Computed properties of Cd2Hg2ZnSTe4 (Cm)

This crystal was derived from Cd4ZnSTe4 (Cm; itself made from CdTe by substitution) by replacing 50% of the Cd by Hg in an ordered pattern.

r2SCAN: meta-GGA DFT (our DFT code), gave the structure
HSE06: hybrid DFT (VASP), at the r2SCAN geometry
PBEsol: plane-wave DFT (our DFT code), relaxed for itself

Computing times, on virtual CPUs of a shared Intel Xeon server
Method | k-points | One run
r2SCAN (our DFT code) | 6×6×6 | 3.2 min on 4 CPUs
PBEsol (our DFT code) | 6×6×6 | 3.4 min on 2 CPUs
mBJ (VASP) | 6×6×6 | not given
SCAN+rVV10 (VASP) | 6×6×6 | not given
revM11 (VASP) | 3×3×3 | not given
HSE06 (VASP) | 3×3×3 | not given
One run is the wall time to compute the 10-atom cell from scratch, at fixed geometry with those k-points, plus any analysis of its bands, orbitals and charges, which differs between methods.

Spin-orbit coupling is left out of the properties listed below, though the crystal holds Hg and Te. The formation energy's elemental references include the S8 molecule.

The crystal is monoclinic (Cm). Its primitive cell in extended XYZ format, in Å:
10
Lattice="0 -4.491 0 -7.4121 2.2455 -0.0062 -2.0295 2.2455 -9.5389" pbc="T T T"
S -0.616 -2.246 -1.58
Zn -6.837 0 -3.587
Hg -7.42 2.246 -0.299
Hg -2.698 0 -5.744
Cd -6.183 2.246 -7.492
Cd -3.143 -2.246 -1.949
Te -6.736 0 -9.101
Te -3.363 2.246 -7.32
Te -7.39 2.246 -4.951
Te -4.167 0 -3.319

Method | Band gap (eV) | Formation energy (eV/atom) | Volume per atom (Å³) | Harmonic-mean electron mass (m_e)
r2SCAN | 0.35 | −0.434 | 31.75 | 0.047
HSE06 | 0.78 | n/a | n/a | n/a
PBEsol | 0.00 | −0.311 | 30.85 | n/a

In r2SCAN the valence edge is mainly Te p; the conduction edge is mainly Hg s, Cd s and Te s. revM11 typically makes a semiconductor's gap 4.3 eV too wide. The hybrid revM11 in the program VASP disagrees on the band gap, giving 5.24 eV.

At 0 K, r2SCAN finds no imaginary vibration at the zone centre. Its r2SCAN energy of mixing from Cd4ZnSTe4 and Hg4ZnSTe4 in the Cm structure is +7 meV/atom.